Relaxed structures: ScZr2As

In ScZr2As, one As atom in 6 was replaced by Si, P or Sb. All runs used one cell of 24 atoms, in which the atoms and the lattice relaxed.

Si substituting for As in ScZr2As (Cmcm), 1 in 6, relaxed in r2SCAN:
{"group": "Amm2", "cell": {"a": 8.726, "b": 10.849, "c": 10.662}, "sites": [["As", "2b", 0.5, 0, 0.5652], ["As", "4d", 0, 0.1669, 0.6017], ["As", "4e", 0.5, 0.1664, 0.0645], ["Sc", "2a", 0, 0, 0.3972], ["Sc", "2b", 0.5, 0, 0.2683], ["Sc", "4d", 0, 0.1666, 0.9002], ["Sc", "4e", 0.5, 0.1675, 0.7677], ["Si", "2a", 0, 0, 0.101], ["Zr", "4c", 0.2085, 0, 0.6959], ["Zr", "4c", 0.2894, 0, 0.9704], ["Zr", "8f", 0.2071, 0.165, 0.1962], ["Zr", "8f", 0.2917, 0.1662, 0.4706]]}

Si substituting for As in ScZr2As (Cmcm), 1 in 6, relaxed in PBEsol:
{"group": "Amm2", "cell": {"a": 8.631, "b": 10.755, "c": 10.493}, "sites": [["As", "2b", 0.5, 0, 0.5649], ["As", "4d", 0, 0.1673, 0.602], ["As", "4e", 0.5, 0.1663, 0.0643], ["Sc", "2a", 0, 0, 0.3961], ["Sc", "2b", 0.5, 0, 0.2704], ["Sc", "4d", 0, 0.1664, 0.8981], ["Sc", "4e", 0.5, 0.1675, 0.7693], ["Si", "2a", 0, 0, 0.1011], ["Zr", "4c", 0.2093, 0, 0.6962], ["Zr", "4c", 0.2887, 0, 0.97], ["Zr", "8f", 0.2084, 0.165, 0.1966], ["Zr", "8f", 0.2908, 0.1664, 0.4703]]}

P substituting for As in ScZr2As (Cmcm), 1 in 6, relaxed in r2SCAN:
{"group": "Amm2", "cell": {"a": 8.72, "b": 10.806, "c": 10.634}, "sites": [["As", "2b", 0.5, 0, 0.5658], ["As", "4d", 0, 0.1665, 0.6021], ["As", "4e", 0.5, 0.1664, 0.0642], ["P", "2a", 0, 0, 0.1008], ["Sc", "2a", 0, 0, 0.3986], ["Sc", "2b", 0.5, 0, 0.2684], ["Sc", "4d", 0, 0.1645, 0.9001], ["Sc", "4e", 0.5, 0.1695, 0.7685], ["Zr", "4c", 0.2092, 0, 0.6971], ["Zr", "4c", 0.2888, 0, 0.971], ["Zr", "8f", 0.2053, 0.1633, 0.1951], ["Zr", "8f", 0.291, 0.1664, 0.47]]}

P substituting for As in ScZr2As (Cmcm), 1 in 6, relaxed in PBEsol:
{"group": "Amm2", "cell": {"a": 8.605, "b": 10.748, "c": 10.447}, "sites": [["As", "2b", 0.5, 0, 0.5654], ["As", "4d", 0, 0.1664, 0.6024], ["As", "4e", 0.5, 0.1663, 0.0639], ["P", "2a", 0, 0, 0.1013], ["Sc", "2a", 0, 0, 0.396], ["Sc", "2b", 0.5, 0, 0.2701], ["Sc", "4d", 0, 0.165, 0.8987], ["Sc", "4e", 0.5, 0.1688, 0.7703], ["Zr", "4c", 0.2099, 0, 0.6974], ["Zr", "4c", 0.2876, 0, 0.9709], ["Zr", "8f", 0.206, 0.1633, 0.1953], ["Zr", "8f", 0.2903, 0.1664, 0.4697]]}

Sb substituting for As in ScZr2As (Cmcm), 1 in 6, relaxed in r2SCAN:
{"group": "Amm2", "cell": {"a": 8.843, "b": 10.879, "c": 10.696}, "sites": [["As", "2b", 0.5, 0, 0.5623], ["As", "4d", 0, 0.1669, 0.602], ["As", "4e", 0.5, 0.1671, 0.0654], ["Sb", "2a", 0, 0, 0.104], ["Sc", "2a", 0, 0, 0.3988], ["Sc", "2b", 0.5, 0, 0.2687], ["Sc", "4d", 0, 0.1718, 0.8941], ["Sc", "4e", 0.5, 0.161, 0.7679], ["Zr", "4c", 0.208, 0, 0.6945], ["Zr", "4c", 0.2955, 0, 0.9689], ["Zr", "8f", 0.2156, 0.1735, 0.1989], ["Zr", "8f", 0.2919, 0.1669, 0.4713]]}

Sb substituting for As in ScZr2As (Cmcm), 1 in 6, relaxed in PBEsol:
{"group": "Amm2", "cell": {"a": 8.739, "b": 10.793, "c": 10.52}, "sites": [["As", "2b", 0.5, 0, 0.5623], ["As", "4d", 0, 0.1673, 0.602], ["As", "4e", 0.5, 0.167, 0.0653], ["Sb", "2a", 0, 0, 0.1041], ["Sc", "2a", 0, 0, 0.3983], ["Sc", "2b", 0.5, 0, 0.2709], ["Sc", "4d", 0, 0.1706, 0.8918], ["Sc", "4e", 0.5, 0.1621, 0.7695], ["Zr", "4c", 0.2087, 0, 0.6946], ["Zr", "4c", 0.2952, 0, 0.9683], ["Zr", "8f", 0.2166, 0.1732, 0.1993], ["Zr", "8f", 0.291, 0.1672, 0.4711]]}
